Relaxed structures: CuInS2

In CuInS2, a fraction x of the Cu atoms was replaced by Ag. Every composition used one cell of 8 atoms with 2 of these sites, and the atoms and the lattice relaxed.

CuInS2 (I-42d), relaxed in LDA (ABINIT):
{"group": "I-42d", "cell": {"a": 5.425, "c": 10.919}, "sites": [["Cu", "4a", 0, 0, 0], ["In", "4b", 0, 0, 0.5], ["S", "8d", 0.2154, 0.75, 0.125]]}

CuAgIn2S4 (I-4), relaxed in PBEsol (VASP):
{"group": "I-4", "cell": {"a": 5.615, "c": 11.293}, "sites": [["Ag", "2c", 0, 0.5, 0.25], ["Cu", "2a", 0, 0, 0], ["In", "2b", 0, 0, 0.5], ["In", "2d", 0, 0.5, 0.75], ["S", "8g", 0.233, 0.2358, 0.8826]]}

CuAgIn2S4 (I-4), relaxed in LDA (ABINIT):
{"group": "I-4", "cell": {"a": 5.549, "c": 11.177}, "sites": [["Ag", "2c", 0, 0.5, 0.25], ["Cu", "2a", 0, 0, 0], ["In", "2b", 0, 0, 0.5], ["In", "2d", 0, 0.5, 0.75], ["S", "8g", 0.2327, 0.2335, 0.8827]]}

CuAgIn2S4 (I-4), relaxed in WC (SIESTA):
{"group": "I-4", "cell": {"a": 5.644, "c": 11.396}, "sites": [["Ag", "2c", 0, 0.5, 0.25], ["Cu", "2a", 0, 0, 0], ["In", "2b", 0, 0, 0.5], ["In", "2d", 0, 0.5, 0.75], ["S", "8g", 0.2333, 0.235, 0.8824]]}
